Relaxed structures: CsRb4F5

In CsRb4F5, a fraction x of the Rb atoms was replaced by K. Every composition used one cell of 10 atoms with 4 of these sites, and the atoms and the lattice relaxed.

CsRb4F5 (C2/m), relaxed in PBEsol+D3(BJ) (SIESTA):
{"group": "C2/m", "cell": {"a": 13.036, "b": 3.924, "c": 9.636, "beta": 119.56}, "sites": [["Cs", "2a", 0, 0, 0], ["F", "2c", 0, 0, 0.5], ["F", "4i", 0.1066, 0.5, 0.8943], ["F", "4i", 0.203, 0, 0.309], ["Rb", "4i", 0.0984, 0.5, 0.4011], ["Rb", "4i", 0.2012, 0, 0.7963]]}

CsKRb3F5 (Cm), relaxed in PBEsol (our DFT code):
{"group": "Cm", "cell": {"a": 13.217, "b": 3.965, "c": 9.751, "beta": 119.5}, "sites": [["Cs", "2a", 0.4992, 0.5, 0.0027], ["F", "2a", 0.1089, 0.5, 0.9016], ["F", "2a", 0.208, 0, 0.3029], ["F", "2a", 0.2964, 0.5, 0.6907], ["F", "2a", 0.3889, 0, 0.1115], ["F", "2a", 0.4975, 0.5, 0.4933], ["K", "2a", 0.3005, 0.5, 0.2038], ["Rb", "2a", 0.0992, 0.5, 0.3991], ["Rb", "2a", 0.2003, 0, 0.799], ["Rb", "2a", 0.4011, 0, 0.5953]]}

CsK2Rb2F5 (C2/m), relaxed in PBEsol (our DFT code):
{"group": "C2/m", "cell": {"a": 13.117, "b": 3.915, "c": 9.638, "beta": 119.41}, "sites": [["Cs", "2a", 0, 0, 0], ["F", "2c", 0, 0, 0.5], ["F", "4i", 0.1136, 0.5, 0.8957], ["F", "4i", 0.2089, 0, 0.3033], ["K", "4i", 0.2, 0, 0.7997], ["Rb", "4i", 0.0988, 0.5, 0.4011]]}

CsK2Rb2F5 (C2/m), relaxed in PBEsol+D3(BJ) (SIESTA):
{"group": "C2/m", "cell": {"a": 12.844, "b": 3.833, "c": 9.424, "beta": 119.43}, "sites": [["Cs", "2a", 0, 0, 0], ["F", "2c", 0, 0, 0.5], ["F", "4i", 0.1144, 0.5, 0.8968], ["F", "4i", 0.2096, 0, 0.3042], ["K", "4i", 0.1999, 0, 0.7981], ["Rb", "4i", 0.098, 0.5, 0.3983]]}

CsK3RbF5 (Cm), relaxed in r2SCAN (our DFT code):
{"group": "Cm", "cell": {"a": 12.992, "b": 3.897, "c": 9.581, "beta": 119.38}, "sites": [["Cs", "2a", 0.0017, 0, 0.9998], ["F", "2a", 0.1105, 0.5, 0.8855], ["F", "2a", 0.2133, 0, 0.3131], ["F", "2a", 0.297, 0.5, 0.6912], ["F", "2a", 0.3831, 0, 0.1038], ["F", "2a", 0.4953, 0.5, 0.5053], ["K", "2a", 0.2002, 0, 0.7951], ["K", "2a", 0.2998, 0.5, 0.2052], ["K", "2a", 0.4016, 0, 0.5984], ["Rb", "2a", 0.0975, 0.5, 0.4027]]}

CsK3RbF5 (Cm), relaxed in PBEsol (our DFT code):
{"group": "Cm", "cell": {"a": 12.952, "b": 3.877, "c": 9.551, "beta": 119.41}, "sites": [["Cs", "2a", 0.4988, 0.5, 0.0005], ["F", "2a", 0.0041, 0, 0.4952], ["F", "2a", 0.1151, 0.5, 0.896], ["F", "2a", 0.2028, 0, 0.3077], ["F", "2a", 0.2878, 0.5, 0.6886], ["F", "2a", 0.391, 0, 0.1137], ["K", "2a", 0.0988, 0.5, 0.4027], ["K", "2a", 0.1996, 0, 0.7952], ["K", "2a", 0.3004, 0.5, 0.2038], ["Rb", "2a", 0.4015, 0, 0.5966]]}

CsK4F5 (C2/m), relaxed in PBEsol (our DFT code):
{"group": "C2/m", "cell": {"a": 12.765, "b": 3.842, "c": 9.473, "beta": 119.44}, "sites": [["Cs", "2a", 0, 0, 0], ["F", "2c", 0, 0, 0.5], ["F", "4i", 0.1103, 0.5, 0.886], ["F", "4i", 0.206, 0, 0.3155], ["K", "4i", 0.0989, 0.5, 0.405], ["K", "4i", 0.1997, 0, 0.7921]]}

CsK4F5 (C2/m), relaxed in PBEsol+D3(BJ) (SIESTA):
{"group": "C2/m", "cell": {"a": 12.491, "b": 3.765, "c": 9.267, "beta": 119.48}, "sites": [["Cs", "2a", 0, 0, 0], ["F", "2c", 0, 0, 0.5], ["F", "4i", 0.1116, 0.5, 0.8868], ["F", "4i", 0.2057, 0, 0.3167], ["K", "4i", 0.0975, 0.5, 0.4031], ["K", "4i", 0.2018, 0, 0.792]]}
